Relaxed structures: CdSe

One point defect at a time was put into CdSe: Se vacancy; Cd interstitial. The perfect cell has 32 atoms. Its lattice was held, and the atoms relaxed.

A neutral Se vacancy in CdSe (F-43m), 32-atom cell, relaxed in r2SCAN (VASP):
{"group": "I-43m", "cell": {"a": 12.277}, "sites": [["Cd", "8c", 0.103, 0.103, 0.103], ["Cd", "24g", 0.1254, 0.3723, 0.3723], ["Se", "6b", 0, 0, 0.5], ["Se", "24g", 0.002, 0.2436, 0.2436]]}

A neutral Se vacancy in CdSe (F-43m), 32-atom cell, relaxed in LDA (SIESTA):
{"group": "I-43m", "cell": {"a": 11.984}, "sites": [["Cd", "8c", 0.095, 0.095, 0.095], ["Cd", "24g", 0.1263, 0.3714, 0.3714], ["Se", "6b", 0, 0, 0.5], ["Se", "24g", 0.0041, 0.2409, 0.2409]]}

A neutral Cd interstitial in CdSe (F-43m), 32-atom cell, relaxed in r2SCAN (VASP):
{"group": "I-43m", "cell": {"a": 12.277}, "sites": [["Cd", "2a", 0, 0, 0], ["Cd", "8c", 0.2405, 0.2405, 0.7595], ["Cd", "12d", 0, 0.25, 0.5], ["Cd", "12e", 0, 0, 0.2514], ["Se", "8c", 0.1355, 0.1355, 0.1355], ["Se", "24g", 0.123, 0.123, 0.6238]]}

A neutral Cd interstitial in CdSe (F-43m), 32-atom cell, relaxed in PBEsol (VASP):
{"group": "I-43m", "cell": {"a": 12.18}, "sites": [["Cd", "2a", 0, 0, 0], ["Cd", "8c", 0.2406, 0.2406, 0.7594], ["Cd", "12d", 0, 0.25, 0.5], ["Cd", "12e", 0, 0, 0.2514], ["Se", "8c", 0.1349, 0.1349, 0.1349], ["Se", "24g", 0.1231, 0.1231, 0.6237]]}

A neutral Cd interstitial in CdSe (F-43m), 32-atom cell, relaxed in LDA (SIESTA):
{"group": "I-43m", "cell": {"a": 11.984}, "sites": [["Cd", "2a", 0, 0, 0], ["Cd", "8c", 0.2369, 0.2369, 0.7631], ["Cd", "12d", 0, 0.25, 0.5], ["Cd", "12e", 0, 0, 0.2465], ["Se", "8c", 0.138, 0.138, 0.138], ["Se", "24g", 0.1216, 0.1216, 0.624]]}
